Relaxed structures: AgNCO

Biaxial strain was applied to AgNCO in the (001) plane. Positive strain is tensile. The atoms and the rest of the lattice relaxed, so that the only stress is the imposed one.

AgNCO (P21/m), relaxed in LDA (VASP):
{"group": "P2_1/m", "cell": {"a": 3.172, "b": 5.849, "c": 5.74, "beta": 92.24}, "sites": [["Ag", "2a", 0, 0, 0], ["C", "2e", 0.2884, 0.25, 0.5771], ["N", "2e", 0.1501, 0.25, 0.7691], ["O", "2e", 0.4279, 0.25, 0.3875]]}

AgNCO (P21/m), -1% biaxial strain in the (001) plane, relaxed in r2SCAN+D3(BJ) (our DFT code):
{"group": "P2_1/m", "cell": {"a": 3.263, "b": 6.09, "c": 5.659, "beta": 93.41}, "sites": [["Ag", "2a", 0, 0, 0], ["C", "2e", 0.3134, 0.25, 0.577], ["N", "2e", 0.2002, 0.25, 0.7745], ["O", "2e", 0.4337, 0.25, 0.3832]]}

AgNCO (P21/m), -1% biaxial strain in the (001) plane, relaxed in rVV10 (our DFT code):
{"group": "P2_1/m", "cell": {"a": 3.284, "b": 6.354, "c": 5.709, "beta": 90.52}, "sites": [["Ag", "2a", 0, 0, 0], ["C", "2e", 0.2917, 0.75, 0.428], ["N", "2e", 0.1473, 0.75, 0.2323], ["O", "2e", 0.4355, 0.75, 0.6215]]}

AgNCO (P21/m), -1% biaxial strain in the (001) plane, relaxed in HSE06+D3 (VASP):
{"group": "P2_1/m", "cell": {"a": 3.466, "b": 6.444, "c": 5.659, "beta": 92.3}, "sites": [["Ag", "2a", 0, 0, 0], ["C", "2e", 0.2932, 0.75, 0.4197], ["N", "2e", 0.1515, 0.75, 0.2232], ["O", "2e", 0.4339, 0.75, 0.6143]]}

AgNCO (P21/m), -1% biaxial strain in the (001) plane, relaxed in LDA (CP2K):
{"group": "P2_1/m", "cell": {"a": 3.144, "b": 5.936, "c": 5.752, "beta": 92.07}, "sites": [["Ag", "2a", 0, 0, 0], ["C", "2e", 0.2846, 0.25, 0.5761], ["N", "2e", 0.1463, 0.25, 0.7683], ["O", "2e", 0.4233, 0.25, 0.3867]]}

AgNCO (P21/m), +1% biaxial strain in the (001) plane, relaxed in r2SCAN+D3(BJ) (our DFT code):
{"group": "P2_1/m", "cell": {"a": 3.328, "b": 6.213, "c": 5.558, "beta": 92.71}, "sites": [["Ag", "2a", 0, 0, 0], ["C", "2e", 0.3182, 0.25, 0.5764], ["N", "2e", 0.1984, 0.25, 0.7763], ["O", "2e", 0.4433, 0.25, 0.3799]]}

AgNCO (P21/m), +1% biaxial strain in the (001) plane, relaxed in rVV10 (our DFT code):
{"group": "P2_1/m", "cell": {"a": 3.35, "b": 6.482, "c": 5.602, "beta": 90.95}, "sites": [["Ag", "2a", 0, 0, 0], ["C", "2e", 0.2952, 0.75, 0.4287], ["N", "2e", 0.1471, 0.75, 0.2303], ["O", "2e", 0.4416, 0.75, 0.6252]]}

AgNCO (P21/m), +1% biaxial strain in the (001) plane, relaxed in HSE06+D3 (VASP):
{"group": "P2_1/m", "cell": {"a": 3.536, "b": 6.574, "c": 5.562, "beta": 93.12}, "sites": [["Ag", "2a", 0, 0, 0], ["C", "2e", 0.2974, 0.75, 0.4204], ["N", "2e", 0.1497, 0.75, 0.2213], ["O", "2e", 0.4431, 0.75, 0.6177]]}

AgNCO (P21/m), +1% biaxial strain in the (001) plane, relaxed in LDA (CP2K):
{"group": "P2_1/m", "cell": {"a": 3.207, "b": 6.056, "c": 5.632, "beta": 91.57}, "sites": [["Ag", "2a", 0, 0, 0], ["C", "2e", 0.2909, 0.25, 0.5741], ["N", "2e", 0.1482, 0.25, 0.7694], ["O", "2e", 0.4331, 0.25, 0.3814]]}

AgNCO (P21/m), +2% biaxial strain in the (001) plane, relaxed in r2SCAN+D3(BJ) (our DFT code):
{"group": "P2_1/m", "cell": {"a": 3.36, "b": 6.274, "c": 5.51, "beta": 92.26}, "sites": [["Ag", "2a", 0, 0, 0], ["C", "2e", 0.3198, 0.25, 0.5758], ["N", "2e", 0.196, 0.25, 0.7769], ["O", "2e", 0.4478, 0.25, 0.3781]]}

AgNCO (P21/m), +2% biaxial strain in the (001) plane, relaxed in rVV10 (our DFT code):
{"group": "P2_1/m", "cell": {"a": 3.384, "b": 6.546, "c": 5.55, "beta": 91.27}, "sites": [["Ag", "2a", 0, 0, 0], ["C", "2e", 0.297, 0.75, 0.4292], ["N", "2e", 0.1465, 0.75, 0.2293], ["O", "2e", 0.4453, 0.75, 0.6272]]}

AgNCO (P21/m), +2% biaxial strain in the (001) plane, relaxed in LDA (VASP):
{"group": "P2_1/m", "cell": {"a": 3.236, "b": 5.963, "c": 5.63, "beta": 92.07}, "sites": [["Ag", "2a", 0, 0, 0], ["C", "2e", 0.2935, 0.25, 0.5762], ["N", "2e", 0.1523, 0.25, 0.771], ["O", "2e", 0.4349, 0.25, 0.3838]]}

AgNCO (P21/m), +2% biaxial strain in the (001) plane, relaxed in HSE06+D3 (VASP):
{"group": "P2_1/m", "cell": {"a": 3.572, "b": 6.639, "c": 5.517, "beta": 93.58}, "sites": [["Ag", "2a", 0, 0, 0], ["C", "2e", 0.2978, 0.75, 0.4209], ["N", "2e", 0.1476, 0.75, 0.2204], ["O", "2e", 0.4457, 0.75, 0.6196]]}

AgNCO (P21/m), +2% biaxial strain in the (001) plane, other dimensions held, relaxed in r2SCAN+D3(BJ) (our DFT code):
{"group": "P2_1/m", "cell": {"a": 3.361, "b": 6.274, "c": 5.608, "beta": 93.04}, "sites": [["Ag", "2a", 0, 0, 0], ["C", "2e", 0.31, 0.25, 0.5826], ["N", "2e", 0.1937, 0.25, 0.7812], ["O", "2e", 0.4314, 0.25, 0.3878]]}

AgNCO (P21/m), +2% biaxial strain in the (001) plane, other dimensions held, relaxed in rVV10 (our DFT code):
{"group": "P2_1/m", "cell": {"a": 3.383, "b": 6.546, "c": 5.655, "beta": 90.71}, "sites": [["Ag", "2a", 0, 0, 0], ["C", "2e", 0.2887, 0.75, 0.4219], ["N", "2e", 0.1447, 0.75, 0.2246], ["O", "2e", 0.4312, 0.75, 0.6167]]}

AgNCO (P21/m), +2% biaxial strain in the (001) plane, other dimensions held, relaxed in HSE06+D3 (VASP):
{"group": "P2_1/m", "cell": {"a": 3.571, "b": 6.639, "c": 5.611, "beta": 92.69}, "sites": [["Ag", "2a", 0, 0, 0], ["C", "2e", 0.2922, 0.75, 0.4126], ["N", "2e", 0.1494, 0.75, 0.2148], ["O", "2e", 0.4334, 0.75, 0.6081]]}

AgNCO (P21/m), +2% biaxial strain in the (001) plane, other dimensions held, relaxed in LDA (CP2K):
{"group": "P2_1/m", "cell": {"a": 3.239, "b": 6.116, "c": 5.687, "beta": 91.56}, "sites": [["Ag", "2a", 0, 0, 0], ["C", "2e", 0.2843, 0.25, 0.5803], ["N", "2e", 0.1444, 0.25, 0.7744], ["O", "2e", 0.4233, 0.25, 0.3892]]}
